Relaxed structures: CoNiAgCu

In CoNiAgCu, every Ni atom was replaced by Ru, Ir or Pt. Each began in the structure of CoNiAgCu, and the atoms and the lattice relaxed within its symmetry.

CoNiAgCu (Pmm2), spin-polarized, relaxed in r2SCAN (our DFT code):
{"group": "Pmm2", "cell": {"a": 2.595, "b": 4.371, "c": 4.47}, "sites": [["Ag", "1b", 0, 0.5, 0.4981], ["Co", "1a", 0, 0, 0.8499], ["Cu", "1d", 0.5, 0.5, 0.999], ["Ni", "1c", 0.5, 0, 0.3196]]}

CoNiAgCu (Pmm2), spin-polarized, relaxed in r2SCAN+rVV10 (our DFT code):
{"group": "Pmm2", "cell": {"a": 2.585, "b": 4.349, "c": 4.449}, "sites": [["Ag", "1b", 0, 0.5, 0.4979], ["Co", "1a", 0, 0, 0.8495], ["Cu", "1d", 0.5, 0.5, 0.9988], ["Ni", "1c", 0.5, 0, 0.3205]]}

CoNiAgCu (Pmm2), spin-polarized, relaxed in HSE06 (our DFT code):
{"group": "Pmm2", "cell": {"a": 2.654, "b": 4.468, "c": 4.606}, "sites": [["Ag", "1b", 0, 0.5, 0.4833], ["Co", "1a", 0, 0, 0.865], ["Cu", "1d", 0.5, 0.5, 0.9813], ["Ni", "1c", 0.5, 0, 0.337]]}

CoNiAgCu (Pmm2), spin-polarized, relaxed in HSE12s (our DFT code) (doubtful):
{"group": "Pmm2", "cell": {"a": 2.753, "b": 4.474, "c": 4.656}, "sites": [["Ag", "1b", 0, 0.5, 0.4945], ["Co", "1a", 0, 0, 0.8456], ["Cu", "1d", 0.5, 0.5, 0.9975], ["Ni", "1c", 0.5, 0, 0.3291]]}

CoRuAgCu (Pmm2), spin-polarized, relaxed in PBEsol (our DFT code):
{"group": "Pmm2", "cell": {"a": 2.582, "b": 4.498, "c": 4.522}, "sites": [["Ag", "1b", 0, 0.5, 0.5148], ["Co", "1a", 0, 0, 0.8338], ["Cu", "1d", 0.5, 0.5, 0.0085], ["Ru", "1c", 0.5, 0, 0.3096]]}

CoRuAgCu (Pmm2), spin-polarized, relaxed in r2SCAN+rVV10 (our DFT code):
{"group": "Pmm2", "cell": {"a": 2.637, "b": 4.543, "c": 4.494}, "sites": [["Ag", "1b", 0, 0.5, 0.5113], ["Co", "1a", 0, 0, 0.8315], ["Cu", "1d", 0.5, 0.5, 0.0082], ["Ru", "1c", 0.5, 0, 0.3156]]}

CoRuAgCu (Pmm2), spin-polarized, relaxed in HSE12s (our DFT code) (doubtful):
{"group": "Pmm2", "cell": {"a": 2.849, "b": 4.64, "c": 4.45}, "sites": [["Ag", "1b", 0, 0.5, 0.4971], ["Co", "1a", 0, 0, 0.8425], ["Cu", "1d", 0.5, 0.5, 0.9998], ["Ru", "1c", 0.5, 0, 0.3272]]}

CoRuAgCu (Pmm2), spin-polarized, relaxed in LDA (SIESTA):
{"group": "Pmm2", "cell": {"a": 2.563, "b": 4.432, "c": 4.48}, "sites": [["Ag", "1b", 0, 0.5, 0.5159], ["Co", "1a", 0, 0, 0.8356], ["Cu", "1d", 0.5, 0.5, 0.0077], ["Ru", "1c", 0.5, 0, 0.3073]]}

CoIrAgCu (Pmm2), spin-polarized, relaxed in PBEsol (our DFT code):
{"group": "Pmm2", "cell": {"a": 2.647, "b": 4.504, "c": 4.467}, "sites": [["Ag", "1b", 0, 0.5, 0.5142], ["Co", "1a", 0, 0, 0.8324], ["Cu", "1d", 0.5, 0.5, 0.0083], ["Ir", "1c", 0.5, 0, 0.3117]]}

CoIrAgCu (Pmm2), spin-polarized, relaxed in r2SCAN+rVV10 (our DFT code):
{"group": "Pmm2", "cell": {"a": 2.659, "b": 4.561, "c": 4.492}, "sites": [["Ag", "1b", 0, 0.5, 0.5154], ["Co", "1a", 0, 0, 0.829], ["Cu", "1d", 0.5, 0.5, 0.0115], ["Ir", "1c", 0.5, 0, 0.3108]]}

CoIrAgCu (Pmm2), spin-polarized, relaxed in HSE12s (our DFT code) (doubtful):
{"group": "Pmm2", "cell": {"a": 2.839, "b": 4.656, "c": 4.414}, "sites": [["Ag", "1b", 0, 0.5, 0.4952], ["Co", "1a", 0, 0, 0.84], ["Cu", "1d", 0.5, 0.5, 0.0027], ["Ir", "1c", 0.5, 0, 0.3288]]}

CoIrAgCu (Pmm2), spin-polarized, relaxed in LDA (SIESTA):
{"group": "Pmm2", "cell": {"a": 2.616, "b": 4.445, "c": 4.438}, "sites": [["Ag", "1b", 0, 0.5, 0.516], ["Co", "1a", 0, 0, 0.8336], ["Cu", "1d", 0.5, 0.5, 0.0081], ["Ir", "1c", 0.5, 0, 0.3089]]}

CoPtAgCu (Pmm2), spin-polarized, relaxed in PBEsol (our DFT code):
{"group": "Pmm2", "cell": {"a": 2.674, "b": 4.501, "c": 4.52}, "sites": [["Ag", "1b", 0, 0.5, 0.5172], ["Co", "1a", 0, 0, 0.8295], ["Cu", "1d", 0.5, 0.5, 0.0075], ["Pt", "1c", 0.5, 0, 0.3124]]}

CoPtAgCu (Pmm2), spin-polarized, relaxed in r2SCAN+rVV10 (our DFT code):
{"group": "Pmm2", "cell": {"a": 2.7, "b": 4.552, "c": 4.516}, "sites": [["Ag", "1b", 0, 0.5, 0.5155], ["Co", "1a", 0, 0, 0.8296], ["Cu", "1d", 0.5, 0.5, 0.0086], ["Pt", "1c", 0.5, 0, 0.313]]}

CoPtAgCu (Pmm2), spin-polarized, relaxed in HSE06 (our DFT code):
{"group": "Pmm2", "cell": {"a": 2.781, "b": 4.605, "c": 4.573}, "sites": [["Ag", "1b", 0, 0.5, 0.5107], ["Co", "1a", 0, 0, 0.8308], ["Cu", "1d", 0.5, 0.5, 0.0108], ["Pt", "1c", 0.5, 0, 0.3143]]}

CoPtAgCu (Pmm2), spin-polarized, relaxed in HSE12s (our DFT code):
{"group": "Pmm2", "cell": {"a": 2.845, "b": 4.609, "c": 4.575}, "sites": [["Ag", "1b", 0, 0.5, 0.5054], ["Co", "1a", 0, 0, 0.8348], ["Cu", "1d", 0.5, 0.5, 0.0085], ["Pt", "1c", 0.5, 0, 0.318]]}

CoPtAgCu (Pmm2), spin-polarized, relaxed in LDA (SIESTA):
{"group": "Pmm2", "cell": {"a": 2.633, "b": 4.445, "c": 4.491}, "sites": [["Ag", "1b", 0, 0.5, 0.5198], ["Co", "1a", 0, 0, 0.8286], ["Cu", "1d", 0.5, 0.5, 0.0087], ["Pt", "1c", 0.5, 0, 0.3096]]}

CoPtAgCu (Pmm2), held on the lattice of CoNiAgCu, spin-polarized, relaxed in r2SCAN (our DFT code):
{"group": "Pmm2", "cell": {"a": 2.595, "b": 4.371, "c": 4.47}, "sites": [["Ag", "1b", 0, 0.5, 0.5195], ["Co", "1a", 0, 0, 0.8286], ["Cu", "1d", 0.5, 0.5, 0.0077], ["Pt", "1c", 0.5, 0, 0.3108]]}

CoPtAgCu (Pmm2), held on the lattice of CoNiAgCu, spin-polarized, relaxed in PBEsol (our DFT code):
{"group": "Pmm2", "cell": {"a": 2.579, "b": 4.287, "c": 4.451}, "sites": [["Ag", "1b", 0, 0.5, 0.5212], ["Co", "1a", 0, 0, 0.8292], ["Cu", "1d", 0.5, 0.5, 0.0061], ["Pt", "1c", 0.5, 0, 0.3102]]}

CoPtAgCu (Pmm2), held on the lattice of CoNiAgCu, spin-polarized, relaxed in r2SCAN+rVV10 (our DFT code):
{"group": "Pmm2", "cell": {"a": 2.585, "b": 4.349, "c": 4.449}, "sites": [["Ag", "1b", 0, 0.5, 0.5195], ["Co", "1a", 0, 0, 0.8286], ["Cu", "1d", 0.5, 0.5, 0.0074], ["Pt", "1c", 0.5, 0, 0.3112]]}

CoPtAgCu (Pmm2), held on the lattice of CoNiAgCu, spin-polarized, relaxed in HSE12s (our DFT code) (doubtful):
{"group": "Pmm2", "cell": {"a": 2.752, "b": 4.472, "c": 4.66}, "sites": [["Ag", "1b", 0, 0.5, 0.5133], ["Co", "1a", 0, 0, 0.832], ["Cu", "1d", 0.5, 0.5, 0.011], ["Pt", "1c", 0.5, 0, 0.3104]]}

CoPtAgCu (Pmm2), held on the lattice of CoNiAgCu, spin-polarized, relaxed in LDA (SIESTA):
{"group": "Pmm2", "cell": {"a": 2.545, "b": 4.212, "c": 4.412}, "sites": [["Ag", "1b", 0, 0.5, 0.523], ["Co", "1a", 0, 0, 0.8292], ["Cu", "1d", 0.5, 0.5, 0.0064], ["Pt", "1c", 0.5, 0, 0.3081]]}
